RbW2O6 (Fm-3m)

RbW2O6 was built from NaW2O6 (Imm2) by replacing Na by Rb.

How was it computed?
We optimised the atoms and lattice with plane-wave PBEsol in VASP, keeping the symmetry. For comparison we relaxed it with the machine-learned potential PET-OMAD-S.

Computing times, on virtual CPUs of a shared server
Method | k-points | One run
PBEsol (VASP) | 8×8×8 | 2.8 min on 1 CPU
PET-OMAD-S | n/a | under 1 s on 1 CPU
One run is the wall time to compute the 9-atom cell from scratch, at fixed geometry with those k-points, plus any analysis of its bands, orbitals and charges, which differs between methods.

The density of states is a broadened average over interpolated bands, and can be 20% or more from the value at the Fermi level itself.

Where are the atoms?
The crystal is cubic (Fm-3m). Its primitive cell in fractional coordinates:
a, b, c = 5.497, 5.497, 5.497 Å; α, β, γ = 120°, 90°, 120°
O 0.0046 0.5046 0
O 0.5046 0.5046 0.5
O 0.0046 0.5046 0.5
O 0.0046 0.0046 0.5
O 0.5046 0.5046 0
O 0.5046 0.0046 0
Rb 0.0046 0.0046 0
W 0.7546 0.5046 0.25
W 0.2546 0.5046 0.75

What does the calculation predict?
Property | Method and value
Formation energy (eV/atom) | PBEsol gives −2.203
Volume per atom (Å³) | PBEsol gives 13.05, PET-OMAD-S gives 13.03
Bulk modulus (GPa) | PET-OMAD-S gives 222
Density of states at E_F (states/eV per atom) | PBEsol gives 0.15

It has no band gap in PBEsol, and the states at the Fermi level are mainly W d.

What is known of its stability?
At 0 K, PET-OMAD-S finds no imaginary vibration in a supercell of 72 atoms.